Crystal record: Ti3NbMoSi3 (P4mm)

This crystal was modelled from Ti3NbMoAl3 (P4mm; itself made from TaNbAl6 by substitution) by replacing Al by Si.

Our DFT code relaxed the cell in r2SCAN, with our DFT code's soft PAW datasets, plane waves to 500 eV, Gaussian smearing of 0.1 eV. A copy was also relaxed with the hybrid HSE06 (our DFT code), PBEsol (our DFT code) and the machine-learned potential SevenNet-l3i5.

Computing times, on virtual CPUs of a shared AMD EPYC server
Method | k-points | One run
r2SCAN (our DFT code) | 10×10×5 | 75 s on 1 CPU
r2SCAN (VASP) | 10×10×5 | not given
PBEsol (our DFT code) | 10×10×5 | 54 s on 1 CPU
rMS-RPBEl (VASP) | 10×10×5 | not given
r2SCAN (our DFT code, second run) | 10×10×5 | 50 s on 1 CPU
HSE12s (our DFT code) | 8×8×4 | 93 s on 4 CPUs
HSE06 (our DFT code) | 8×8×4 | 77 s on 4 CPUs
SevenNet-l3i5 | n/a | under 1 s on 1 CPU
One run is the wall time to compute the 8-atom cell from scratch, at fixed geometry with those k-points, plus any analysis of its bands, orbitals and charges, which differs between methods.

HSE06 tends to make a metal's bands too wide and its moments too large, so a GGA is often nearer to measurement. The density of states is a broadened average over interpolated bands, and can be 20% or more from the value at the Fermi level itself.

The crystal is tetragonal (P4mm). Its primitive cell in POSCAR format:
Ti3NbMoSi3
1.0
3.7023 0 0
0 3.7023 0
0 0 8.9491
Si Ti Nb Mo
3 3 1 1
Direct
0.5 0.5 0.9587
0 0.5 0.2638
0.5 0 0.2638
0 0 0.4926
0.5 0 0.7507
0 0.5 0.7507
0 0 0.0454
0.5 0.5 0.4743

Method | Formation energy (eV/atom) | Volume per atom (Å³) | Bulk modulus (GPa) | Density of states at E_F (states/eV per atom)
r2SCAN | −0.357 | 15.33 | n/a | 0.74
HSE06 | −0.387 | 15.20 | n/a | 0.46
PBEsol | −0.407 | 15.01 | n/a | 0.82
SevenNet-l3i5 | −0.365 | 15.33 | 143 | n/a

It has no band gap in r2SCAN, and the states at the Fermi level are mainly Ti d. It has none in HSE12s or HSE06 either.

At 0 K, SevenNet-l3i5 finds it unstable, with imaginary vibration in a supercell of 32 atoms (down to 43i cm⁻¹).